Relaxed structures: La3InN

In La3InN at 1 GPa, every In atom was replaced by Al, Hg or Pb. Each began in the structure of La3InN, and the atoms and the lattice relaxed at 1 GPa within its symmetry.

La3InN (Pm-3m), at 1 GPa, relaxed in PBE (Quantum ESPRESSO):
{"group": "Pm-3m", "cell": {"a": 5.118}, "sites": [["In", "1a", 0, 0, 0], ["La", "3c", 0, 0.5, 0.5], ["N", "1b", 0.5, 0.5, 0.5]]}

La3AlN (Pm-3m), at 1 GPa, relaxed in PBE (Quantum ESPRESSO):
{"group": "Pm-3m", "cell": {"a": 5.073}, "sites": [["Al", "1a", 0, 0, 0], ["La", "3c", 0, 0.5, 0.5], ["N", "1b", 0.5, 0.5, 0.5]]}

La3HgN (Pm-3m), at 1 GPa, relaxed in PBE (Quantum ESPRESSO):
{"group": "Pm-3m", "cell": {"a": 5.091}, "sites": [["Hg", "1a", 0, 0, 0], ["La", "3c", 0, 0.5, 0.5], ["N", "1b", 0.5, 0.5, 0.5]]}

La3PbN (Pm-3m), at 1 GPa, relaxed in PBE (Quantum ESPRESSO):
{"group": "Pm-3m", "cell": {"a": 5.117}, "sites": [["La", "3c", 0, 0.5, 0.5], ["N", "1b", 0.5, 0.5, 0.5], ["Pb", "1a", 0, 0, 0]]}
